Relaxed structures: BiSbTe3

The Sb and Bi atoms of BiSbTe3 were arranged in different patterns on the sites that they share. All patterns used one cell of 15 atoms with 6 of these sites, and the atoms and the lattice relaxed.

BiSbTe3 (Cm), Cm order with 41% unlike pairs, relaxed in PBE+D3(BJ) (VASP):
{"group": "Cm", "cell": {"a": 20.202, "b": 4.327, "c": 14.167, "beta": 127.97}, "sites": [["Bi", "2a", 0.1341, 0, 0.4691], ["Bi", "2a", 0.2002, 0, 0.1978], ["Bi", "2a", 0.4666, 0, 0.1325], ["Sb", "2a", 0.032, 0.5, 0.866], ["Sb", "2a", 0.3012, 0.5, 0.7975], ["Sb", "2a", 0.3665, 0.5, 0.5369], ["Te", "2a", 0.0511, 0, 0.7374], ["Te", "2a", 0.1159, 0.5, 0.6048], ["Te", "2a", 0.1683, 0.5, 0.3344], ["Te", "2a", 0.2183, 0.5, 0.061], ["Te", "2a", 0.2779, 0, 0.9217], ["Te", "2a", 0.3348, 0, 0.668], ["Te", "2a", 0.39, 0, 0.4117], ["Te", "2a", 0.4435, 0.5, 0.2642], ["Te", "2a", 0.4998, 0.5, 0.9969]]}

BiSbTe3 (Cm), Cm order with 56% unlike pairs, relaxed in PBE+D3(BJ) (VASP):
{"group": "Cm", "cell": {"a": 20.24, "b": 4.327, "c": 14.158, "beta": 127.99}, "sites": [["Bi", "2a", 0.0327, 0.5, 0.8645], ["Bi", "2a", 0.1344, 0, 0.4643], ["Bi", "2a", 0.2025, 0, 0.1972], ["Sb", "2a", 0.304, 0.5, 0.7971], ["Sb", "2a", 0.3664, 0.5, 0.5313], ["Sb", "2a", 0.4675, 0, 0.1307], ["Te", "2a", 0.0512, 0, 0.7293], ["Te", "2a", 0.1182, 0.5, 0.602], ["Te", "2a", 0.1674, 0.5, 0.3295], ["Te", "2a", 0.2231, 0.5, 0.0637], ["Te", "2a", 0.2831, 0, 0.9249], ["Te", "2a", 0.334, 0, 0.6628], ["Te", "2a", 0.3912, 0, 0.4075], ["Te", "2a", 0.4447, 0.5, 0.2567], ["Te", "2a", 0.4999, 0.5, 0.0009]]}

BiSbTe3 (Cm), Cm order with 48% unlike pairs, relaxed in PBE+D3(BJ) (VASP):
{"group": "Cm", "cell": {"a": 20.217, "b": 4.328, "c": 14.163, "beta": 127.97}, "sites": [["Bi", "2a", 0.1993, 0, 0.196], ["Bi", "2a", 0.3681, 0.5, 0.5337], ["Bi", "2a", 0.4687, 0, 0.1297], ["Sb", "2a", 0.0345, 0.5, 0.8637], ["Sb", "2a", 0.1362, 0, 0.4668], ["Sb", "2a", 0.3005, 0.5, 0.7953], ["Te", "2a", 0.0571, 0, 0.7387], ["Te", "2a", 0.1157, 0.5, 0.595], ["Te", "2a", 0.1674, 0.5, 0.3342], ["Te", "2a", 0.2197, 0.5, 0.0616], ["Te", "2a", 0.2792, 0, 0.9218], ["Te", "2a", 0.3339, 0, 0.6673], ["Te", "2a", 0.3896, 0, 0.4013], ["Te", "2a", 0.4501, 0.5, 0.2658], ["Te", "2a", 0.4998, 0.5, 0.9917]]}

BiSbTe3 (Cm), relaxed in PBE+D3(BJ) (VASP):
{"group": "Cm", "cell": {"a": 7.499, "b": 4.328, "c": 10.331, "beta": 104.01}, "sites": [["Bi", "2a", 0.3976, 0, 0.2026], ["Sb", "2a", 0.0985, 0.5, 0.8052], ["Te", "2a", 0.2093, 0, 0.6374], ["Te", "2a", 0.2901, 0.5, 0.3797], ["Te", "2a", 0.4962, 0.5, 0.9983]]}
